Relaxed structures: Cs2Te3

One point defect at a time was put into Cs2Te3: Te vacancy (4-fold site); Cs vacancy; Cs interstitial. The perfect cell has 35 atoms. Its lattice was held, and the atoms relaxed.

Cs2Te3 (Immm), relaxed in PBEsol:
{"group": "Immm", "cell": {"a": 4.395, "b": 8.643, "c": 11.011}, "sites": [["Cs", "4i", 0, 0, 0.2913], ["Te", "2b", 0, 0.5, 0.5], ["Te", "4g", 0, 0.2443, 0]]}

A neutral Te vacancy (4-fold site) in Cs2Te3 (Immm), 35-atom cell, spin-polarized, relaxed in r2SCAN:
{"group": "C2/m", "cell": {"a": 23.997, "b": 11.18, "c": 12.607, "beta": 113.16}, "sites": [["Cs", "4g", 0, 0.2024, 0], ["Cs", "8j", 0.0692, 0.2927, 0.4331], ["Cs", "8j", 0.1434, 0.2026, 0.8508], ["Cs", "8j", 0.2096, 0.2966, 0.2882], ["Te", "4i", 0.0066, 0, 0.254], ["Te", "4i", 0.0662, 0.5, 0.1713], ["Te", "4i", 0.0729, 0.5, 0.9296], ["Te", "4i", 0.0735, 0.5, 0.6915], ["Te", "4i", 0.1356, 0, 0.3628], ["Te", "4i", 0.1479, 0, 0.5963], ["Te", "4i", 0.1491, 0, 0.1078], ["Te", "4i", 0.2096, 0.5, 0.0319], ["Te", "4i", 0.2135, 0.5, 0.5506], ["Te", "4i", 0.2188, 0.5, 0.7864]]}

A neutral Te vacancy (4-fold site) in Cs2Te3 (Immm), 35-atom cell, spin-polarized, relaxed in PBEsol:
{"group": "C2/m", "cell": {"a": 23.612, "b": 11.011, "c": 12.327, "beta": 114.01}, "sites": [["Cs", "4g", 0, 0.2029, 0], ["Cs", "8j", 0.0703, 0.2888, 0.4318], ["Cs", "8j", 0.1419, 0.2031, 0.8504], ["Cs", "8j", 0.211, 0.2943, 0.2866], ["Te", "4i", 0.0055, 0, 0.2526], ["Te", "4i", 0.0681, 0.5, 0.1743], ["Te", "4i", 0.072, 0.5, 0.6858], ["Te", "4i", 0.0723, 0.5, 0.9296], ["Te", "4i", 0.1394, 0, 0.3601], ["Te", "4i", 0.1474, 0, 0.1073], ["Te", "4i", 0.1479, 0, 0.6002], ["Te", "4i", 0.2115, 0.5, 0.0328], ["Te", "4i", 0.2132, 0.5, 0.5438], ["Te", "4i", 0.2162, 0.5, 0.7857]]}

A neutral Cs vacancy in Cs2Te3 (Immm), 35-atom cell, relaxed in r2SCAN:
{"group": "C2", "cell": {"a": 23.997, "b": 11.18, "c": 12.607, "beta": 113.16}, "sites": [["Cs", "2a", 0, 0.3102, 0], ["Cs", "4c", 0.0704, 0.793, 0.4234], ["Cs", "4c", 0.0726, 0.2035, 0.4322], ["Cs", "4c", 0.1348, 0.7047, 0.8645], ["Cs", "4c", 0.1427, 0.2957, 0.8578], ["Cs", "4c", 0.2109, 0.7934, 0.2806], ["Cs", "4c", 0.2169, 0.2028, 0.2871], ["Te", "2b", 0, 0.4968, 0.5], ["Te", "4c", 0.0061, 0.4967, 0.2618], ["Te", "4c", 0.0665, 0.0089, 0.1675], ["Te", "4c", 0.0685, 0.005, 0.9265], ["Te", "4c", 0.0726, 0, 0.6876], ["Te", "4c", 0.1392, 0.4992, 0.6021], ["Te", "4c", 0.144, 0.4965, 0.361], ["Te", "4c", 0.1495, 0.4959, 0.1223], ["Te", "4c", 0.2113, 0.0015, 0.0249], ["Te", "4c", 0.2137, 0.9974, 0.7855], ["Te", "4c", 0.2161, 0.998, 0.5414]]}

A neutral Cs vacancy in Cs2Te3 (Immm), 35-atom cell, relaxed in PBEsol:
{"group": "C2", "cell": {"a": 23.612, "b": 11.011, "c": 12.327, "beta": 114.01}, "sites": [["Cs", "2a", 0, 0.3059, 0], ["Cs", "4c", 0.0703, 0.7914, 0.4227], ["Cs", "4c", 0.0724, 0.2056, 0.4315], ["Cs", "4c", 0.1357, 0.7068, 0.8638], ["Cs", "4c", 0.1428, 0.2935, 0.8577], ["Cs", "4c", 0.2107, 0.7916, 0.2805], ["Cs", "4c", 0.2166, 0.2052, 0.287], ["Te", "2b", 0, 0.4969, 0.5], ["Te", "4c", 0.0042, 0.4971, 0.2575], ["Te", "4c", 0.0686, 0.0087, 0.1717], ["Te", "4c", 0.0695, 0.0045, 0.9282], ["Te", "4c", 0.0715, 0.9998, 0.6833], ["Te", "4c", 0.1407, 0.4993, 0.6055], ["Te", "4c", 0.1436, 0.4968, 0.36], ["Te", "4c", 0.1475, 0.4964, 0.1177], ["Te", "4c", 0.2125, 0.0014, 0.0291], ["Te", "4c", 0.2133, 0.9976, 0.7844], ["Te", "4c", 0.2148, 0.9983, 0.5383]]}

A neutral Cs interstitial in Cs2Te3 (Immm), 35-atom cell, relaxed in r2SCAN:
36
Lattice="0 0 11.1797 -8.9115 8.9181 0 -11.1394 -4.4591 5.5899" pbc="T T T"
Cs -6.713 4.505 2.404
Cs -4.567 0.156 3.208
Cs -8.865 -0.004 3.277
Te -11.21 6.685 4.998
Te -11.229 2.279 5.323
Te -9.026 4.44 5.535
Te -13.266 4.57 5.527
Te -6.542 -2.195 5.63
Te -11.12 -2.144 5.669
Te -15.615 2.437 5.71
Te -6.916 2.355 5.72
Te -17.738 4.614 5.69
Te -4.661 4.646 5.702
Te -6.959 6.675 5.762
Cs -8.847 -0.154 7.944
Cs -13.561 -0.086 7.914
Cs -4.564 0.241 7.87
Cs -10.679 6.441 8.442
Cs -11.085 -4.217 8.928
Cs -11.303 2.942 8.854
Cs -15.523 4.526 8.86
Cs -6.699 4.534 9.015
Te -4.4 2.187 11.134
Te -13.18 6.786 11.132
Te -8.583 -2.223 11.166
Te -13.473 -2.031 11.18
Te -11.255 -0.198 11.21
Te -6.623 -0.052 11.15
Te -2.189 0.128 11.217
Te -8.745 2.036 11.251
Te -13.777 2.223 11.32
Te -8.741 6.96 11.41
Cs -11.103 4.339 13.263
Cs -10.914 -3.785 13.536
Cs -15.544 4.557 13.636
Cs -13.474 0.065 14.465

A neutral Cs interstitial in Cs2Te3 (Immm), 35-atom cell, relaxed in PBEsol:
36
Lattice="0 0 11.0109 -8.7892 8.643 0 -10.9865 -4.3215 5.5055" pbc="T T T"
Cs -6.652 4.402 2.385
Cs -8.7 -0.03 3.213
Cs -4.503 0.2 3.183
Te -11.063 6.526 4.935
Te -11.034 2.148 5.2
Te -13.078 4.344 5.439
Te -8.92 4.411 5.443
Te -6.416 -2.107 5.57
Te -10.951 -2.023 5.571
Te -15.401 2.307 5.621
Te -6.815 2.27 5.614
Te -4.558 4.361 5.598
Te -17.476 4.523 5.597
Te -6.772 6.516 5.636
Cs -8.691 -0.159 7.841
Cs -13.36 -0.113 7.837
Cs -4.526 0.332 7.792
Cs -10.744 6.265 8.333
Cs -11.097 2.823 8.63
Cs -10.921 -4.124 8.747
Cs -15.317 4.356 8.751
Cs -6.644 4.428 8.821
Te -8.583 -2.153 11.005
Te -13.215 -2.059 11.028
Te -6.53 -0.041 11.007
Te -4.41 2.188 11.008
Te -13.075 6.569 11.029
Te -11.024 -0.081 11.063
Te -2.167 0.148 11.062
Te -8.678 2.031 11.088
Te -13.454 2.094 11.132
Te -8.661 6.739 11.15
Cs -10.961 4.234 13.074
Cs -10.758 -3.786 13.381
Cs -15.32 4.387 13.421
Cs -13.291 0.018 14.237
